Tetragonal V6NiSi from first principles

This crystal was built from V3Ni (Pm-3n) by making a 2 + 2 superlattice of Ni and Si (001) planes.

Method
Structure relaxed by PBEsol in the program GPAW. Relaxed separately: the machine-learned potential MACE-MPA-0.

Computing times, on virtual CPUs of a shared server
Method | k-points | One run
PBEsol (GPAW) | 7×7×4 | 5.2 min on 8 CPUs
MACE-MPA-0 | n/a | under 1 s on 1 CPU
One run is the wall time to compute the 16-atom cell from scratch, at fixed geometry with those k-points, plus any analysis of its bands, orbitals and charges, which differs between methods.

The density of states is a broadened average over interpolated bands, and can be 20% or more from the value at the Fermi level itself. The properties listed below are for a state with no moment on Ni.

Structure
{"space_group": "P-4m2 (No. 115)", "abc_angstrom": [4.638, 4.638, 9.295], "angles": [90, 90, 90], "sites": [["V", "4j", 0.2478, 0, 0.3749], ["V", "4j", 0, 0.2506, 0.125], ["V", "2f", 0.5, 0.5, 0.2594], ["V", "1b", 0.5, 0.5, 0], ["V", "1c", 0.5, 0.5, 0.5], ["Si", "2g", 0.5, 0, 0.1239], ["Ni", "2g", 0, 0.5, 0.3773]]}

Stability
At 0 K, MACE-MPA-0 finds no imaginary vibration in a supercell of 64 atoms.

Properties
Formation energy (eV/atom): PBEsol gives −0.337, MACE-MPA-0 gives −0.307
Volume per atom (Å³): PBEsol gives 12.50, MACE-MPA-0 gives 12.60
Bulk modulus (GPa): MACE-MPA-0 gives 166
Density of states within 0.4 eV of E_F (states/eV per atom): PBEsol gives 1.19

It has no band gap in PBEsol, and the states at the Fermi level are mainly V d.